SrPbFe4O6 (Cmmm)

SrPbFe4O6 was derived from SrPbMn4O6 (Cmmm; itself made from SrCu2O3 by substitution) by replacing Mn by Fe.

PBE: plane-wave DFT (VASP), gave the structure

Computing times, on virtual CPUs of a shared server
Method | k-points | One run
PBE (VASP) | 8×8×4 | 3 min on 12 CPUs
One run is the wall time to compute the 12-atom cell from scratch, at fixed geometry with those k-points, plus any analysis of its bands, orbitals and charges, which differs between methods.

The density of states is a broadened average over interpolated bands, and can be 20% or more from the value at the Fermi level itself. PBE often misses the gap of magnetic compounds like this one. The spins were started parallel, and another order may lie lower.

The crystal is orthorhombic, Cmmm (No. 65), with a = 3.924 Å, b = 11.569 Å, c = 7.492 Å. Its sites are O 8n (0, 0.1684, 0.246), 4l (0, 1/2, 0.230); Fe 8n (0, 0.3354, 0.249); Sr 2a (0, 0, 0); Pb 2d (0, 0, 1/2).

Method | Formation energy (eV/atom) | Spin moment per atom (μB) | Volume per atom (Å³) | Density of states within 0.4 eV of E_F (states/eV per atom)
PBE | −1.245 | 1.02 | 14.17 | 0.71

It has no band gap in PBE, and the states at the Fermi level are mainly Fe d. The machine-learned potential SevenNet-l3i5 has no result, as it relaxes the parent to another structure.